Magnetic moments of Ta3FeB8 (P6/mmm)

The starting structure is that of Ta3AlB8 (P6/mmm), with Al replaced by Fe.

VASP relaxed the atoms and the lattice in PBE, with PBE PAW potentials (B, Fe_pv, Ta_pv), a 520 eV cutoff, Gaussian smearing of 0.1 eV and 10×10×2 k-points along the computed cell's own vectors. The spins are collinear and spin–orbit coupling is left out, so no moment has an orbital part. An atom's moment is the part within a sphere round it, so the atoms' moments needn't add up to the cell's.

Computing times, on virtual CPUs of a shared Intel Xeon server
Method | k-points | Work | Runs | Total CPU time
PBE (VASP) | 10×10×2 | 1 cell of 12 atoms, relaxed | 7 | 88 min
A total includes any relaxation, mostly from another method's geometry, and further runs for band edges, spin states, other properties or references, whose cells and meshes can differ.

The PBE formation energy is against the pure elements, each relaxed by the same method, and has no fitted corrections. In a test on known compounds, such values lay typically 0.05 eV per atom from measured enthalpies, and over 0.18 in one case of ten. It doesn't show whether the crystal is stable against other compounds.

The crystal is hexagonal (P6/mmm). Its 12-atom cell in JSON:
{"lattice_angstrom": [[3.0994, 0.0, 0.0], [-1.5497, 2.6841, 0.0], [0.0, 0.0, 12.5537]], "species": ["B", "B", "B", "B", "B", "B", "B", "B", "Fe", "Ta", "Ta", "Ta"], "fractional": [[0.3333, 0.6667, 0.895], [0.3333, 0.6667, 0.6329], [0.3333, 0.6667, 0.3671], [0.3333, 0.6667, 0.105], [0.6667, 0.3333, 0.895], [0.6667, 0.3333, 0.6329], [0.6667, 0.3333, 0.3671], [0.6667, 0.3333, 0.105], [0.0, 0.0, 0.0], [0.0, 0.0, 0.7652], [0.0, 0.0, 0.5], [0.0, 0.0, 0.2348]]}

Spin moments in μB, in the same order of atoms:
PBE: 0.00 0.00 0.00 0.00 0.00 0.00 0.00 0.00 0.00 0.00 0.00 0.00

Property | Method and value
Net spin moment of the 12-atom cell | PBE gives 0.00 μB
Formation energy | PBE gives −0.528 eV/atom
Volume | PBE gives 8.70 Å³ per atom

In PBE the state given has no atom with a moment of 0.1 μB or more, and no gap or one of under 0.1 eV. Its spins started with sizes of 3 μB on Fe. The crystal was first relaxed from a start with parallel spins, and two other patterns of signs were then tried at that geometry. Both ended with much the same moments as the first. An order that wasn't tried may lie lower. The relaxation kept the symmetry of the atoms and their starting spins. Any distortions of under 0.02 Å were then averaged out.